Relaxed structures: Bi3SbSeTe5

One point defect at a time was put into Bi3SbSeTe5: Bi vacancy (site 1 of 3); Bi vacancy (site 2 of 3). The perfect cell has 30 atoms. Its lattice was held, and the atoms relaxed.

Bi3SbSeTe5 (Cm), relaxed in r2SCAN+D3(BJ):
{"group": "Cm", "cell": {"a": 7.488, "b": 4.323, "c": 20.74, "beta": 96.91}, "sites": [["Bi", "2a", 0.1977, 0.5, 0.0947], ["Bi", "2a", 0.2011, 0, 0.6014], ["Bi", "2a", 0.2972, 0, 0.893], ["Sb", "2a", 0.3023, 0.5, 0.4053], ["Se", "2a", 0.107, 0.5, 0.8225], ["Te", "2a", 0.0001, 0.5, 0.4998], ["Te", "2a", 0.1082, 0, 0.3241], ["Te", "2a", 0.393, 0, 0.1797], ["Te", "2a", 0.396, 0.5, 0.686], ["Te", "2a", 0.4973, 0.5, 0.9933]]}

Bi3SbSeTe5 (Cm), relaxed in rVV10:
{"group": "Cm", "cell": {"a": 7.664, "b": 4.425, "c": 20.512, "beta": 97.15}, "sites": [["Bi", "2a", 0.2037, 0.5, 0.1097], ["Bi", "2a", 0.2979, 0.5, 0.3952], ["Bi", "2a", 0.3014, 0, 0.9032], ["Sb", "2a", 0.1985, 0, 0.5971], ["Se", "2a", 0.3948, 0, 0.1826], ["Te", "2a", 0.0028, 0, 0.0072], ["Te", "2a", 0.1022, 0, 0.3086], ["Te", "2a", 0.1053, 0.5, 0.816], ["Te", "2a", 0.3935, 0.5, 0.6807], ["Te", "2a", 0.4998, 0, 0.4997]]}

A neutral Bi vacancy (site 1 of 3) in Bi3SbSeTe5 (Cm), 30-atom cell, spin-polarized, relaxed in r2SCAN+D3(BJ):
29
Lattice="0 7.488 0 -6.4848 3.744 0 0 -2.496 20.5895" pbc="T T T"
Bi -4.393 4.696 1.99
Bi -6.415 8.44 1.99
Te -4.212 2.222 3.584
Te -0.111 2.222 3.584
Te -2.162 5.854 4.113
Te -2.162 4.091 6.263
Te -6.472 3.87 6.572
Te -4.336 7.614 6.572
Sb -4.384 5.171 8.19
Sb -6.424 8.915 8.19
Sb -2.162 1.191 8.419
Te -4.333 2.612 10.249
Te -6.475 6.356 10.249
Te -2.162 6.433 10.18
Bi -6.455 3.889 12.414
Bi -4.353 7.633 12.414
Bi -2.162 3.79 12.507
Te -2.162 1.341 14.202
Te -4.328 5.121 14.187
Te -6.48 8.865 14.187
Se -4.305 2.473 16.939
Se -0.018 2.473 16.939
Se -2.162 6.208 16.957
Bi -2.162 3.61 18.411
Bi -6.468 3.674 18.505
Bi -4.339 7.418 18.505
Te -2.162 1.18 20.401
Te -4.328 4.958 20.51
Te -6.48 8.702 20.51

A neutral Bi vacancy (site 1 of 3) in Bi3SbSeTe5 (Cm), 30-atom cell, spin-polarized, relaxed in rVV10 (doubtful):
29
Lattice="0 7.6636 0 -6.6368 3.8318 0 0 -2.5545 20.3524" pbc="T T T"
Bi -4.429 5.09 2.088
Bi -6.632 8.922 2.088
Te -4.358 2.501 3.736
Te -0.067 2.501 3.736
Te -2.212 6.37 3.833
Te -2.212 3.87 6.321
Te -6.608 3.82 6.354
Te -4.454 7.652 6.354
Sb -2.212 1.28 8.013
Sb -4.431 5.121 8.12
Sb -6.63 8.953 8.12
Te -4.421 2.558 10.108
Te -0.003 2.558 10.108
Te -2.212 6.397 10.108
Bi -0.001 0.017 12.345
Bi -2.212 3.844 12.32
Bi -4.424 7.68 12.345
Te -2.212 1.29 14.126
Te -4.427 5.124 14.12
Te -6.635 8.956 14.12
Se -4.433 2.556 16.65
Se -6.629 6.388 16.65
Se -2.212 6.389 16.664
Bi -6.599 3.85 18.235
Bi -2.212 3.799 18.227
Bi -4.463 7.682 18.235
Te -2.212 1.254 20.227
Te -4.401 5.122 20.246
Te -0.024 5.122 20.246

A neutral Bi vacancy (site 2 of 3) in Bi3SbSeTe5 (Cm), 30-atom cell, spin-polarized, relaxed in r2SCAN+D3(BJ):
29
Lattice="0 7.488 0 -6.4848 3.744 0 0 -2.496 20.5895" pbc="T T T"
Bi -2.157 1.24 1.905
Bi -4.328 4.984 1.905
Bi 0 4.983 1.892
Te -4.323 2.485 3.655
Te 0 2.484 3.657
Te -2.162 6.229 3.655
Te 0 0.024 6.723
Te -2.166 3.751 6.698
Te -4.319 7.495 6.698
Sb -2.195 1.278 8.441
Sb -4.29 5.022 8.441
Sb 0 4.972 8.441
Te -4.35 2.519 10.25
Te 0 2.488 10.238
Te -2.135 6.263 10.25
Bi -2.149 3.763 12.666
Bi -4.335 7.507 12.666
Te -2.055 1.195 14.123
Te -4.43 4.939 14.123
Te 0 5.097 14.183
Se 0 2.478 16.846
Se -4.322 2.487 16.855
Se -2.163 6.231 16.855
Bi 0 -0.004 18.325
Bi -2.164 3.736 18.307
Bi -4.321 7.48 18.307
Te -2.167 1.237 20.389
Te -4.318 4.981 20.389
Te 0 4.973 20.396

A neutral Bi vacancy (site 2 of 3) in Bi3SbSeTe5 (Cm), 30-atom cell, spin-polarized, relaxed in rVV10 (doubtful):
29
Lattice="0 7.6636 0 -6.6368 3.8318 0 0 -2.5545 20.3524" pbc="T T T"
Bi -2.208 1.275 1.95
Bi -4.429 5.107 1.95
Bi 0 5.113 1.931
Te -4.42 2.547 3.742
Te 0 2.545 3.729
Te -2.217 6.379 3.742
Te -2.22 3.844 6.543
Te -4.417 7.675 6.543
Te 0 0.048 6.571
Sb -2.263 1.323 8.324
Sb 0 5.097 8.311
Sb -4.374 5.154 8.324
Te -4.477 2.588 10.192
Te 0 2.56 10.157
Te -2.159 6.419 10.192
Bi -2.196 3.831 12.508
Bi -4.441 7.663 12.508
Te -2.036 1.16 13.973
Te -4.6 4.992 13.973
Te 0 5.214 14.108
Se -4.392 2.536 16.549
Se 0 2.57 16.524
Se -2.244 6.367 16.549
Bi 0 0.005 18.042
Bi -2.216 3.827 18.049
Bi -4.421 7.659 18.049
Te -2.205 1.259 20.156
Te -4.432 5.091 20.156
Te 0 5.106 20.166
